Relaxed structures: HfZrBr4Cl4

In HfZrBr4Cl4, every Br atom was replaced by F or I. Each began in the structure of HfZrBr4Cl4, and the atoms and the lattice relaxed within its symmetry.

HfZrI4Cl4 (P2), held on the lattice of HfZrBr4Cl4, relaxed in PBE+D3(BJ) (VASP):
{"group": "P2", "cell": {"a": 6.342, "b": 7.66, "c": 6.454, "beta": 106.04}, "sites": [["Cl", "2e", 0.2752, 0.1397, 0.274], ["Cl", "2e", 0.2777, 0.6047, 0.2948], ["Hf", "1d", 0.5, 0.3405, 0.5], ["I", "2e", 0.2285, 0.8826, 0.7985], ["I", "2e", 0.2313, 0.3726, 0.7789], ["Zr", "1b", 0, 0.6605, 0.5]]}
